NbTaC2 (P4/mmm)

NbTaC2 was derived from VTaC2 (P4/mmm; itself made from TaC by substitution) by replacing V by Nb.

Method
We optimised the atoms and lattice with plane-wave PBEsol in our DFT code, keeping the symmetry. For comparison we relaxed it with the machine-learned potential MACE-MPA-0, r2SCAN+rVV10 (our DFT code) and PBE (Quantum ESPRESSO).

Computing times, on virtual CPUs of a shared Intel Xeon (Granite Rapids) server
Method | k-points | One run
PBEsol (our DFT code) | 11×11×8 | 13 s on 1 CPU
PBE (Quantum ESPRESSO) | 11×11×8 | not given
r2SCAN+rVV10 (our DFT code) | 11×11×8 | 16 s on 1 CPU
MACE-MPA-0 | n/a | under 1 s on 1 CPU
One run is the wall time to compute the 4-atom cell from scratch, at fixed geometry with those k-points, plus any analysis of its bands, orbitals and charges, which differs between methods.

The density of states is a broadened average over interpolated bands, and can be 20% or more from the value at the Fermi level itself. PBEsol: This metal's shear constants change too much with the k-mesh or smearing to give. The formation energy's elemental references include diamond-cubic C. The Fermi velocity is from interpolated bands, which at times puts it 10 to 20% too low.

Properties
Property | Method and value
Formation energy (eV/atom) | PBEsol gives −0.664, MACE-MPA-0 gives −0.592, r2SCAN+rVV10 gives −0.732
Volume per atom (Å³) | PBEsol gives 10.97, MACE-MPA-0 gives 11.31, r2SCAN+rVV10 gives 11.12, PBE gives 11.23
Bulk modulus (GPa) | PBEsol gives 333, MACE-MPA-0 gives 362
Density of states at E_F (states/eV per atom) | PBEsol gives 0.33, r2SCAN+rVV10 gives 0.32, PBE gives 0.34
Highest phonon at Γ (cm⁻¹) | PBEsol gives 612, MACE-MPA-0 gives 538
Mean Fermi velocity (10⁵ m/s) | PBEsol gives 8.7, r2SCAN+rVV10 gives 9.0, PBE gives 8.5

It has no band gap in PBEsol, and the states at the Fermi level are mainly Nb d, Ta d and C p.

Experiment
A sample of this composition has been made, with a cell that fits Fm-3m (Demirskyi et al., 2022).

Stability
At 0 K, PBEsol finds no imaginary vibration at the zone centre.

Structure
{"space_group": "P4/mmm (No. 123)", "abc_angstrom": [3.144, 3.144, 4.44], "angles": [90, 90, 90], "sites": [["C", "1b", 0, 0, 0.5], ["C", "1c", 0.5, 0.5, 0], ["Nb", "1d", 0.5, 0.5, 0.5], ["Ta", "1a", 0, 0, 0]]}